Monoclinic LiBaBO3 from first principles

LiBaBO3 was built from NaBaBO3 (C2/m) by replacing Na by Li.

Structure relaxed by r2SCAN in our DFT code. Also run on that structure: the hybrid HSE06 (our DFT code). Relaxed separately: PBEsol (our DFT code).

Computing times, on virtual CPUs of a shared AMD EPYC server
Method | k-points | One run
r2SCAN (our DFT code) | 5×5×4 | 39 s on 1 CPU
PBEsol (our DFT code) | 5×5×4 | 20 s on 1 CPU
OFR2 (VASP) | 5×5×4 | not given
HSE06 (our DFT code) | 3×3×3 | 32 s on 1 CPU
DD-r2SCANH+SOC (our DFT code) | 3×3×2 | 2.1 min on 2 CPUs
RPA@r2SCAN (VASP) | n/a | not given
One run is the wall time to compute the 12-atom cell from scratch, at fixed geometry with those k-points, plus any analysis of its bands, orbitals and charges, which differs between methods. One run of DD-r2SCANH+SOC (our DFT code) leaves out the run for its permittivity. Semilocal runs correct the energies, forces and stresses of HSE06 (our DFT code) for a coarse k-mesh, and a single run's time leaves them out. The RPA's time for a cell covers about twenty starts of its program, on the primitive cell and several k-meshes, which count as one run.

A machine-learned potential finds that this structure, once disturbed, distorts and gains at least 65 meV per atom. The HSE06 k-mesh is coarse, which can put its gap about 0.05 eV off.

Property | r2SCAN | HSE06 | PBEsol
Band gap (eV) | 4.77 | 5.81 | 4.12
Formation energy (eV/atom) | −2.750 | n/a | −2.613
Volume per atom (Å³) | 12.38 | n/a | 12.11
Bulk modulus (GPa) | n/a | n/a | 74
Harmonic-mean electron mass (m_e) | 0.657 | 0.611 | 0.630

In r2SCAN the gap is direct; the valence edge is mainly O p; the conduction edge is mainly Ba d and Ba s. The hybrid DD-r2SCANH+SOC in our DFT code disagrees on the band gap, giving 7.59 eV.

A sample of this composition has been made, with a cell that fits P21/c (Cheng et al., 2001).

At 0 K, r2SCAN finds it unstable, with imaginary vibration at the zone centre (down to 165i cm⁻¹). The RPA's numerical error is about 5 meV per atom in a crystal with a clear gap and 15 in one without, or at times three times that, so it doesn't resolve smaller differences. In RPA@r2SCAN (VASP), at the r2SCAN geometry, this crystal's formation energy from the elements is −2.790 eV/atom.

The crystal is monoclinic (C2/m). Its primitive cell in POSCAR format:
LiBaBO3
1.0
4.6467 -2.7359 0.1544
4.6467 2.7359 0.1544
-0.7263 0 5.8206
B O Li Ba
2 6 2 2
Direct
0.3234 0.3234 0.7454
0.6766 0.6766 0.2546
0.1824 0.1824 0.8047
0.8176 0.8176 0.1953
0.823 0.3866 0.284
0.177 0.6134 0.716
0.6134 0.177 0.716
0.3866 0.823 0.284
0 0 0
0 0 0.5
0.3395 0.3395 0.2494
0.6605 0.6605 0.7506